Relaxed structures: HfZrC2

Films of HfZrC2 with (110) faces were cut to different thicknesses. Each has the bulk's composition, and bare surfaces. Indices refer to the conventional cell of the ordered crystal (P4/mmm). On the cubic axes of the simpler crystal in which Zr and Hf aren't told apart, (110) is of the type {100}. The in-plane lattice was held at the bulk's, and all atoms relaxed.

The (110) surface of HfZrC2 (P4/mmm), 4.6 Å film, relaxed in LDA (Quantum ESPRESSO):
8
Lattice="4.6081 0 0 0 4.6093 0 0 0 15.3067" pbc="T T F"
Zr 2.304 0 6.542
C 0 0 6.561
Hf 0 2.305 6.587
C 2.304 2.305 6.557
Hf 0 0 8.72
C 2.304 0 8.749
C 0 2.305 8.746
Zr 2.304 2.305 8.765

The (110) surface of HfZrC2 (P4/mmm), 6.9 Å film, relaxed in LDA (Quantum ESPRESSO):
12
Lattice="4.6081 0 0 0 4.6093 0 0 0 17.6135" pbc="T T F"
C 0 0 6.539
C 2.304 2.305 6.52
Zr 2.304 0 6.568
Hf 0 2.305 6.604
Hf 0 0 8.807
C 2.304 0 8.807
C 0 2.305 8.807
Zr 2.304 2.305 8.807
Zr 2.304 0 11.045
Hf 0 2.305 11.01
C 0 0 11.075
C 2.304 2.305 11.094

The (110) surface of HfZrC2 (P4/mmm), 9.2 Å film, relaxed in LDA (Quantum ESPRESSO):
16
Lattice="4.6081 0 0 0 4.6093 0 0 0 19.9202" pbc="T T F"
C 0 0 6.531
C 2.304 2.305 6.496
Zr 2.304 0 6.559
Hf 0 2.305 6.612
Hf 0 0 8.821
C 2.304 0 8.797
C 0 2.305 8.804
Zr 2.304 2.305 8.827
C 0 0 11.116
Zr 2.304 0 11.093
Hf 0 2.305 11.1
C 2.304 2.305 11.123
Hf 0 0 13.308
C 2.304 0 13.425
C 0 2.305 13.389
Zr 2.304 2.305 13.361

The (110) surface of HfZrC2 (P4/mmm), 11.5 Å film, relaxed in LDA (Quantum ESPRESSO):
20
Lattice="4.6081 0 0 0 4.6093 0 0 0 22.2269" pbc="T T F"
C 0 0 6.524
C 2.304 2.305 6.496
Zr 2.304 0 6.559
Hf 0 2.305 6.605
Hf 0 0 8.827
C 2.304 0 8.786
C 0 2.305 8.799
Zr 2.304 2.305 8.824
C 0 0 11.113
Zr 2.304 0 11.113
Hf 0 2.305 11.113
C 2.304 2.305 11.113
Hf 0 0 13.4
C 2.304 0 13.441
C 0 2.305 13.428
Zr 2.304 2.305 13.402
Hf 0 2.305 15.622
C 0 0 15.702
Zr 2.304 0 15.668
C 2.304 2.305 15.731
